Relaxed structures: RbSnInCl6

Films of RbSnInCl6 with (11-20) faces were cut to different thicknesses. Each has the bulk's composition, and bare surfaces. The in-plane lattice was held at the bulk's, and all atoms relaxed.

RbSnInCl6 (P312), relaxed in HSE06:
{"group": "P312", "cell": {"a": 7.122, "c": 7.108}, "sites": [["Cl", "6l", 0.034, 0.3866, 0.2929], ["In", "1d", "1/3", "2/3", 0.5], ["Rb", "1a", 0, 0, 0], ["Sn", "1f", "2/3", "1/3", 0.5]]}

The (11-20) surface of RbSnInCl6 (P312), 3.5 Å film, relaxed in r2SCAN:
9
Lattice="7.016 0 0 0 12.2749 0 0 0 15.9338" pbc="T T F"
Cl 4.624 0.619 6.422
Cl 1.981 3.478 6.831
Cl 1.903 8.417 7.146
In 3.508 2.042 7.967
Rb 0 5.804 7.967
Sn 3.508 10.088 7.967
Cl 5.113 8.417 8.788
Cl 5.035 3.478 9.103
Cl 2.392 0.619 9.511

The (11-20) surface of RbSnInCl6 (P312), 3.5 Å film, relaxed in PBEsol:
9
Lattice="6.9881 0 0 0 12.188 0 0 0 15.9338" pbc="T T F"
Cl 4.447 0.518 6.351
Cl 1.873 3.4 6.966
Cl 1.871 8.428 7.143
In 3.494 1.985 7.967
Rb 0 5.877 7.967
Sn 3.494 10.104 7.967
Cl 5.117 8.428 8.791
Cl 5.115 3.4 8.968
Cl 2.541 0.518 9.583

The (11-20) surface of RbSnInCl6 (P312), 3.5 Å film, relaxed in HSE06:
9
Lattice="7.1089 0 0 0 12.336 0 0 0 15.9338" pbc="T T F"
Cl 4.629 0.628 6.408
Cl 2.013 3.497 6.859
Cl 1.939 8.459 7.165
In 3.554 2.06 7.967
Rb 0 5.825 7.967
Sn 3.554 10.124 7.967
Cl 5.169 8.459 8.769
Cl 5.096 3.497 9.075
Cl 2.48 0.628 9.525

The (11-20) surface of RbSnInCl6 (P312), 7.0 Å film, relaxed in r2SCAN:
18
Lattice="7.016 0 0 0 12.2749 0 0 0 19.4521" pbc="T T F"
Cl 1.435 3.353 6.867
Sn 3.276 10.152 7.631
Cl 1.47 12.141 7.605
Cl 1.429 8.553 7.674
Cl 4.863 1.089 7.881
In 2.724 2.011 8.324
Cl 5.088 7.949 8.853
Rb 0.495 5.654 9.063
Cl 3.812 4.335 9.25
Cl 3.204 10.472 10.202
Rb 6.521 11.792 10.389
Cl 1.928 1.811 10.599
In 4.292 8.148 11.129
Cl 2.153 7.227 11.571
Cl 5.587 2.416 11.778
Sn 3.74 4.015 11.821
Cl 5.546 6.003 11.847
Cl 5.581 9.49 12.586

The (11-20) surface of RbSnInCl6 (P312), 7.0 Å film, relaxed in PBEsol:
18
Lattice="6.9881 0 0 0 12.188 0 0 0 19.4521" pbc="T T F"
Cl 1.351 3.304 6.933
Cl 1.446 8.495 7.54
Sn 3.275 10.124 7.665
Cl 1.386 12.041 7.741
Cl 4.76 0.983 7.908
In 2.66 1.984 8.39
Cl 5.059 7.926 8.759
Rb 0.587 5.739 8.968
Cl 3.821 4.251 9.204
Cl 3.167 10.345 10.249
Rb 6.401 11.833 10.484
Cl 1.929 1.832 10.693
In 4.328 8.078 11.063
Cl 2.228 7.077 11.544
Cl 5.602 5.947 11.711
Sn 3.713 4.03 11.787
Cl 5.542 2.401 11.912
Cl 5.637 9.398 12.519

The (11-20) surface of RbSnInCl6 (P312), 7.0 Å film, relaxed in HSE06:
18
Lattice="7.1089 0 0 0 12.336 0 0 0 19.4521" pbc="T T F"
Cl 1.458 3.371 6.936
Cl 1.429 8.619 7.479
Sn 3.27 10.224 7.593
Cl 1.462 12.206 7.647
Cl 4.845 1.045 7.858
In 2.738 2.001 8.367
Cl 5.112 7.961 8.801
Rb 0.584 5.816 8.993
Cl 3.921 4.269 9.279
Cl 3.188 10.437 10.173
Rb 6.525 11.984 10.459
Cl 1.997 1.793 10.652
In 4.37 8.169 11.085
Cl 2.264 7.213 11.594
Cl 5.647 6.038 11.805
Sn 3.839 4.056 11.859
Cl 5.68 2.451 11.973
Cl 5.651 9.539 12.516

The (11-20) surface of RbSnInCl6 (P312), 10.6 Å film, relaxed in r2SCAN:
27
Lattice="7.016 0 0 0 12.2749 0 0 0 22.9704" pbc="T T F"
Cl 1.741 3 6.264
Cl 1.039 8.607 7.29
Sn 2.767 10.166 8.089
Cl 1.006 12.243 8.111
Rb 7.007 5.643 8.229
In 2.463 2.108 8.323
Cl 3.963 4.232 8.714
Cl 4.477 8.038 9.213
Cl 4.189 0.785 9.343
Cl 0.932 2.931 10.05
Cl 1.909 9.815 10.587
Cl 1.84 6.115 11.039
Rb 0 0.116 11.485
Sn 3.508 4.073 11.485
In 3.508 8.019 11.485
Cl 5.176 6.115 11.931
Cl 5.107 9.815 12.383
Cl 6.084 2.931 12.921
Cl 2.827 0.785 13.628
Cl 2.539 8.038 13.758
Cl 3.053 4.232 14.257
In 4.553 2.108 14.647
Rb 0.009 5.643 14.742
Sn 4.249 10.166 14.881
Cl 6.01 12.243 14.86
Cl 5.977 8.607 15.68
Cl 5.275 3 16.706

The (11-20) surface of RbSnInCl6 (P312), 10.6 Å film, relaxed in PBEsol:
27
Lattice="6.9881 0 0 0 12.188 0 0 0 22.9704" pbc="T T F"
Cl 1.681 3.067 6.35
Cl 1.011 8.529 7.312
Sn 2.748 10.087 8.118
Cl 0.988 12.183 8.139
In 2.474 2.083 8.338
Rb 0.035 5.59 8.265
Cl 4.009 4.162 8.743
Cl 4.228 0.699 9.199
Cl 4.439 8.005 9.205
Cl 1.018 2.897 10.14
Cl 1.893 9.765 10.609
Cl 1.824 6.095 11.044
Rb 0 0.109 11.485
Sn 3.494 4.04 11.485
In 3.494 7.973 11.485
Cl 5.165 6.095 11.927
Cl 5.095 9.765 12.362
Cl 5.97 2.897 12.831
Cl 2.76 0.699 13.771
Cl 2.549 8.005 13.765
Cl 2.979 4.162 14.228
In 4.514 2.083 14.632
Rb 6.953 5.59 14.706
Cl 6 12.183 14.832
Sn 4.24 10.087 14.852
Cl 5.977 8.529 15.658
Cl 5.307 3.067 16.62

The (11-20) surface of RbSnInCl6 (P312), 10.6 Å film, relaxed in HSE06:
27
Lattice="7.1089 0 0 0 12.336 0 0 0 22.9704" pbc="T T F"
Cl 1.77 3.063 6.262
Cl 1.019 8.641 7.242
Sn 2.759 10.2 8.027
Cl 1.061 12.314 8.049
Rb 7.095 5.665 8.21
In 2.543 2.11 8.268
Cl 4.067 4.209 8.711
Cl 4.317 0.727 9.071
Cl 4.544 8.125 9.24
Cl 1.07 2.89 10.061
Cl 1.95 9.881 10.552
Cl 1.899 6.186 10.999
Rb 0 0.09 11.485
Sn 3.554 4.154 11.485
In 3.554 8.104 11.485
Cl 5.21 6.186 11.971
Cl 5.159 9.881 12.418
Cl 6.039 2.89 12.91
Cl 2.565 8.125 13.731
Cl 2.792 0.727 13.9
Cl 3.042 4.209 14.26
In 4.565 2.11 14.702
Rb 0.014 5.665 14.76
Sn 4.35 10.2 14.943
Cl 6.048 12.314 14.921
Cl 6.089 8.641 15.729
Cl 5.339 3.063 16.708

The (11-20) surface of RbSnInCl6 (P312), 14.1 Å film, relaxed in r2SCAN:
36
Lattice="7.016 0 0 0 12.2749 0 0 0 26.4887" pbc="T T F"
Cl 0.919 3.683 6.688
Cl 0.232 0.047 7.805
Cl 6.691 8.802 7.823
Cl 3.612 0.764 7.916
Sn 1.811 9.991 7.917
In 1.658 2.093 8.266
Rb 6.115 5.737 8.852
Cl 3.125 7.557 8.908
Cl 3.38 3.807 9.491
Cl 0.305 2.588 10.247
Cl 1.657 10.28 10.529
Rb 5.366 0.043 10.556
In 2.877 8.09 11.335
Cl 0.893 6.597 11.495
Cl 5 9.314 11.493
Sn 2.492 4.097 11.936
Cl 4.261 6.015 12.135
Cl 4.627 2.557 12.705
Cl 2.389 8.694 13.784
Cl 2.755 12.152 14.354
Sn 4.524 10.234 14.552
Cl 6.124 0.459 14.994
Cl 2.016 3.177 14.995
In 4.139 1.953 15.154
Rb 1.65 6.181 15.933
Cl 5.359 4.142 15.959
Cl 6.711 8.725 16.241
Cl 3.636 9.944 16.998
Cl 3.891 1.419 17.581
Rb 0.901 11.875 17.636
In 5.358 8.23 18.223
Sn 5.205 3.854 18.571
Cl 3.404 6.901 18.572
Cl 0.325 2.665 18.666
Cl 6.784 6.184 18.683
Cl 6.097 9.821 19.801

The (11-20) surface of RbSnInCl6 (P312), 14.1 Å film, relaxed in PBEsol:
36
Lattice="6.9881 0 0 0 12.188 0 0 0 26.4887" pbc="T T F"
Cl 1.194 3.584 6.607
Cl 0.02 8.673 7.643
Cl 0.49 0.052 7.824
Sn 2.093 9.957 7.968
Cl 3.852 0.65 8.059
In 1.949 2.086 8.261
Rb 6.343 5.672 8.662
Cl 3.486 7.636 9.003
Cl 3.618 3.823 9.352
Cl 0.541 2.634 10.2
Rb 5.74 0.031 10.606
Cl 1.701 10.142 10.56
Cl 1.049 6.452 11.349
In 2.987 8.033 11.408
Sn 2.647 4.085 11.837
Cl 5.005 9.414 11.807
Cl 4.407 6.027 12.165
Cl 4.727 2.457 12.694
Cl 2.261 8.551 13.795
Cl 2.581 12.121 14.324
Cl 1.983 3.32 14.682
Sn 4.341 10.179 14.652
Cl 5.939 0.358 15.139
In 4.001 1.939 15.08
Cl 5.287 4.048 15.929
Rb 1.248 6.125 15.883
Cl 6.448 8.728 16.288
Cl 3.37 9.917 17.136
Cl 3.502 1.542 17.485
Rb 0.645 11.766 17.826
In 5.039 8.18 18.228
Cl 3.136 6.744 18.43
Sn 4.895 3.863 18.521
Cl 6.498 6.146 18.665
Cl 6.968 2.579 18.845
Cl 5.794 9.678 19.882
